Relaxed structures: Cd3ZnSe4

In Cd3ZnSe4, one Cd atom in 12 (site 2 of 2) was replaced by In or Sb. All runs used one cell of 32 atoms, in which the atoms and the lattice relaxed.

In substituting for Cd (site 2 of 2) in Cd3ZnSe4 (Amm2), 1 in 12, relaxed in r2SCAN:
32
Lattice="0 -8.5485 -0.0261 -8.5056 4.2558 -6.0457 8.5056 4.2558 -6.0457" pbc="T T T"
Zn 0.026 -0.019 -12.088
Cd 0.017 4.251 -12.07
Se 0.005 2.012 -10.663
Se -0.002 6.485 -10.654
Cd -2.126 2.132 -9.083
Cd 2.12 2.147 -9.067
Cd -2.126 6.357 -9.064
Cd 2.124 6.358 -9.067
Se -2.126 -0.034 -7.581
Se 2.13 -0.03 -7.585
Se -2.126 4.239 -7.43
Se -6.389 4.252 -7.42
Se 2.136 4.252 -7.42
Se 6.379 4.3 -7.376
Zn -4.253 4.218 -6.082
Zn 0 4.218 -6.082
Zn 4.227 -4.274 -6.043
Cd -4.254 -0.015 -6.049
Cd 0.002 -0.015 -6.049
Cd 4.236 -0.004 -6.024
Se -4.259 -2.287 -4.648
Se 0.007 -2.287 -4.648
Se 4.247 -2.244 -4.617
Se -4.259 2.213 -4.62
Se 0.006 2.213 -4.62
Se 4.255 2.229 -4.609
Cd -2.126 2.106 -3.052
In -2.126 -2.086 -3.031
Cd 2.132 -2.109 -3.021
Cd 2.129 2.103 -3.021
Se -2.126 -4.281 -1.541
Se 2.122 -4.286 -1.539

In substituting for Cd (site 2 of 2) in Cd3ZnSe4 (Amm2), 1 in 12, relaxed in PBEsol:
32
Lattice="0 -8.4822 -0.0174 -8.4449 4.2288 -5.9993 8.4449 4.2288 -5.9993" pbc="T T T"
Cd 0.023 4.23 -11.971
Se 0.003 2.007 -10.578
Se -0.003 6.445 -10.57
Cd -2.111 2.126 -9.011
Cd 2.098 2.139 -8.99
Cd -2.111 6.315 -8.995
Cd 2.105 6.316 -8.998
Se -2.111 -0.022 -7.519
Se 2.111 -0.022 -7.52
Se -6.338 4.23 -7.364
Se -2.111 4.217 -7.375
Se 2.115 4.23 -7.364
Se 6.334 4.264 -7.332
Zn -8.416 -4.242 -5.998
Zn 4.194 -4.242 -5.998
Cd -4.22 -0.002 -5.996
Cd -0.002 -0.002 -5.996
Cd 4.2 0.001 -5.972
Zn -4.218 4.196 -6.036
Zn -0.004 4.196 -6.036
Se -4.232 -2.253 -4.599
Se 0.009 -2.253 -4.599
Se 4.219 -2.222 -4.579
Se -4.231 2.206 -4.579
Se 0.009 2.206 -4.579
Se 4.226 2.216 -4.571
In -2.111 -2.085 -2.999
Cd 2.124 -2.089 -2.99
Cd -2.111 2.085 -3.037
Cd 2.117 2.087 -2.999
Se -2.111 -4.262 -1.514
Se 2.111 -4.25 -1.521

Sb substituting for Cd (site 2 of 2) in Cd3ZnSe4 (Amm2), 1 in 12, relaxed in r2SCAN:
32
Lattice="0 -8.5271 -0.0834 -8.452 4.2047 -6.056 8.452 4.2047 -6.056" pbc="T T T"
Zn 0.025 -0.072 -12.052
Se 0.043 1.994 -10.689
Se 0.003 6.359 -10.661
Cd -2.113 2.036 -9.151
Cd 2.125 2.061 -9.059
Cd -2.113 6.243 -9.071
Cd 2.106 6.262 -9.063
Se -2.113 -0.125 -7.649
Se 2.133 -0.119 -7.615
Se -2.113 4.111 -7.446
Se -6.378 4.154 -7.408
Se 2.152 4.154 -7.408
Se 6.339 4.404 -7.171
Cd -4.22 -0.088 -6.09
Cd -0.006 -0.088 -6.09
Cd 4.325 -0.023 -6.15
Cd 8.353 -0.023 -6.15
Zn -4.235 4.021 -6.107
Zn 0.009 4.021 -6.107
Zn 4.201 -4.277 -5.996
Se -4.321 -2.426 -4.788
Se 0.095 -2.426 -4.788
Se 4.183 -2.211 -4.633
Se -4.211 2.091 -4.589
Se -0.015 2.091 -4.589
Se 4.223 2.155 -4.605
Sb -2.113 -1.538 -3.479
Cd -2.113 -6.376 -3.001
Cd 2.101 -2.143 -3.003
Cd 2.12 2.057 -3.007
Se -2.113 -4.051 -1.762
Se 2.093 -4.324 -1.559

Sb substituting for Cd (site 2 of 2) in Cd3ZnSe4 (Amm2), 1 in 12, relaxed in PBEsol:
32
Lattice="0 -8.4488 -0.0852 -8.4029 4.1643 -5.9973 8.4029 4.1643 -5.9973" pbc="T T T"
Zn 0.039 -0.073 -11.939
Se 0.029 1.987 -10.599
Se 0.001 6.296 -10.557
Cd -2.101 2.016 -9.059
Cd 2.09 2.046 -8.977
Cd -2.101 6.184 -8.983
Cd 2.094 6.2 -8.98
Se -2.101 -0.129 -7.567
Se 2.111 -0.121 -7.544
Se -2.101 4.073 -7.373
Se -6.334 4.116 -7.335
Se 2.132 4.116 -7.335
Se 6.302 4.366 -7.1
Cd 4.299 -0.008 -6.112
Cd -4.194 -0.113 -6.022
Cd -0.007 -0.113 -6.022
Zn -4.207 3.977 -6.045
Zn 0.006 3.977 -6.045
Zn 4.162 -4.237 -5.942
Se -4.309 -2.418 -4.722
Se 0.107 -2.418 -4.722
Se 4.173 -2.177 -4.602
Se 4.2 2.132 -4.56
Se -4.185 2.053 -4.539
Se -0.016 2.053 -4.539
Sb -2.101 -1.519 -3.413
Cd -2.101 -6.316 -2.982
Cd 2.111 -2.119 -2.98
Cd 2.107 2.035 -2.982
Se -2.101 -3.982 -1.781
Se 2.09 -4.285 -1.547
Cd -0.097 -4.173 -0.115
